Relaxed structures: ZnGa2O4

In ZnGa2O4, one O atom in 16 was replaced by P, As or Se. All runs used one cell of 28 atoms, in which the atoms and the lattice relaxed.

P substituting for O in ZnGa2O4 (Fd-3m), 1 in 16, relaxed in r2SCAN:
28
Lattice="0 4.2133 -4.2133 0.0228 4.2205 4.2205 8.527 0.0225 0.0225" pbc="T T T"
O 1.024 3.318 -3.185
O 5.402 3.08 -3
Ga 7.51 3.209 -3.023
Zn 2.165 2.127 -2.087
O 5.402 1.213 -1.133
O 7.368 3.118 -1.095
Ga 5.241 3.158 -1.055
O 1.261 5.343 -1.134
Ga 7.51 1.19 -1.004
Ga 3.198 5.256 -1.028
O 1.024 1.028 -0.895
O 3.278 3.269 -0.944
O 5.159 5.123 -0.932
Zn 0.066 4.247 0.034
O 5.159 3.282 0.91
O 7.574 0.968 0.968
Ga 3.198 3.185 1.042
O 3.331 5.195 0.982
Ga 1.139 1.087 1.087
O 1.261 3.079 1.129
Ga 5.34 5.297 1.084
O 3.153 1.175 1.175
O 7.38 5.406 1.193
Zn 6.086 1.889 1.889
O 3.141 3.081 3.081
P 7.469 3.101 3.101
Ga 1.217 3.216 3.216
Zn 4.308 4.223 4.223

P substituting for O in ZnGa2O4 (Fd-3m), 1 in 16, relaxed in PBEsol:
28
Lattice="0 4.2158 -4.2158 0.0273 4.2246 4.2246 8.5358 0.0271 0.0271" pbc="T T T"
O 1.026 3.32 -3.182
O 5.41 3.084 -3.008
Ga 7.52 3.214 -3.022
Zn 2.168 2.13 -2.086
O 5.41 1.208 -1.132
O 7.376 3.126 -1.09
Ga 5.248 3.159 -1.057
O 1.258 5.349 -1.127
Ga 7.52 1.194 -1.002
Ga 3.202 5.262 -1.026
O 1.026 1.034 -0.896
O 3.28 3.271 -0.945
O 5.169 5.129 -0.933
Zn 0.067 4.249 0.033
O 5.169 3.283 0.913
O 7.58 0.978 0.978
Ga 3.202 3.19 1.046
O 3.338 5.203 0.988
Ga 1.136 1.093 1.093
O 1.258 3.088 1.133
Ga 5.354 5.301 1.085
O 3.156 1.177 1.177
O 7.393 5.407 1.191
Zn 6.093 1.897 1.897
O 3.152 3.088 3.088
P 7.482 3.105 3.105
Ga 1.223 3.225 3.225
Zn 4.319 4.232 4.232

As substituting for O in ZnGa2O4 (Fd-3m), 1 in 16, relaxed in r2SCAN:
28
Lattice="0 4.2254 -4.2254 0.0257 4.231 4.231 8.5573 0.0253 0.0253" pbc="T T T"
O 1.039 3.337 -3.188
O 5.416 3.095 -2.998
Ga 7.554 3.228 -3.008
Zn 2.179 2.137 -2.089
O 5.416 1.227 -1.13
O 7.402 3.138 -1.087
Ga 5.244 3.167 -1.059
O 1.28 5.356 -1.135
Ga 7.554 1.217 -0.998
Ga 3.21 5.269 -1.025
O 1.039 1.038 -0.888
O 3.284 3.281 -0.944
O 5.166 5.13 -0.93
Zn 0.075 4.268 0.043
O 5.166 3.295 0.904
O 7.604 0.968 0.968
Ga 3.21 3.2 1.043
O 3.349 5.213 0.988
Ga 1.157 1.097 1.097
O 1.28 3.091 1.131
Ga 5.364 5.318 1.092
O 3.176 1.183 1.183
O 7.41 5.432 1.207
Zn 6.03 1.822 1.822
O 3.161 3.09 3.09
As 7.466 3.073 3.073
Ga 1.246 3.236 3.236
Zn 4.328 4.23 4.23

As substituting for O in ZnGa2O4 (Fd-3m), 1 in 16, relaxed in PBEsol:
28
Lattice="0 4.228 -4.228 0.031 4.2359 4.2359 8.5652 0.0307 0.0307" pbc="T T T"
O 1.041 3.34 -3.184
O 5.424 3.099 -3.006
Ga 7.563 3.234 -3.007
Zn 2.181 2.141 -2.087
O 5.424 1.222 -1.129
O 7.409 3.147 -1.081
Ga 5.252 3.168 -1.06
O 1.276 5.363 -1.127
Ga 7.563 1.221 -0.994
Ga 3.214 5.276 -1.021
O 1.041 1.044 -0.888
O 3.286 3.283 -0.945
O 5.177 5.136 -0.931
Zn 0.076 4.27 0.042
O 5.177 3.297 0.908
O 7.61 0.98 0.98
Ga 3.214 3.207 1.048
O 3.356 5.223 0.995
Ga 1.155 1.104 1.104
O 1.276 3.101 1.135
Ga 5.379 5.323 1.095
O 3.18 1.186 1.186
O 7.423 5.433 1.205
Zn 6.033 1.827 1.827
O 3.173 3.099 3.099
As 7.476 3.077 3.077
Ga 1.252 3.246 3.246
Zn 4.34 4.24 4.24

Se substituting for O in ZnGa2O4 (Fd-3m), 1 in 16, relaxed in r2SCAN:
28
Lattice="0 4.2404 -4.2404 0.0048 4.2395 4.2395 8.4697 0.0048 0.0048" pbc="T T T"
O 1.023 3.328 -3.237
O 5.364 3.109 -3.009
Ga 7.461 3.21 -3.047
Zn 2.149 2.13 -2.11
O 5.364 1.231 -1.132
O 7.331 3.139 -1.101
Ga 5.209 3.176 -1.064
O 1.242 5.39 -1.143
Ga 7.461 1.193 -1.03
O 3.237 3.286 -0.955
Ga 3.172 5.275 -1.043
O 1.023 1.003 -0.912
O 5.125 5.142 -0.949
Zn 0.04 4.305 0.065
O 7.545 0.936 0.936
O 5.125 3.292 0.902
Ga 3.172 3.197 1.034
O 3.305 5.216 0.976
Ga 1.109 1.092 1.092
Ga 5.306 5.326 1.086
O 3.129 1.178 1.178
O 1.242 3.098 1.15
O 7.312 5.458 1.218
Zn 5.974 1.768 1.768
O 3.139 3.084 3.084
Se 7.344 3.078 3.078
Ga 1.228 3.226 3.226
Zn 4.263 4.235 4.235

Se substituting for O in ZnGa2O4 (Fd-3m), 1 in 16, relaxed in PBEsol:
28
Lattice="0 4.2434 -4.2434 0.0084 4.2444 4.2444 8.4775 0.0084 0.0084" pbc="T T T"
O 1.025 3.331 -3.234
O 5.37 3.112 -3.017
Ga 7.469 3.215 -3.048
Zn 2.152 2.133 -2.11
O 5.37 1.226 -1.132
O 7.337 3.146 -1.097
Ga 5.215 3.178 -1.066
O 1.239 5.397 -1.136
Ga 7.469 1.195 -1.028
O 3.239 3.287 -0.956
O 5.134 5.149 -0.95
Ga 3.175 5.282 -1.041
O 1.025 1.01 -0.912
Zn 0.041 4.307 0.063
O 7.549 0.943 0.943
O 5.134 3.293 0.906
Ga 3.175 3.202 1.038
O 3.31 5.225 0.981
Ga 1.108 1.098 1.098
Ga 5.316 5.331 1.088
O 3.133 1.18 1.18
O 1.239 3.107 1.153
O 7.325 5.459 1.215
Zn 5.981 1.773 1.773
O 3.149 3.092 3.092
Se 7.354 3.083 3.083
Ga 1.233 3.234 3.234
Zn 4.274 4.246 4.246
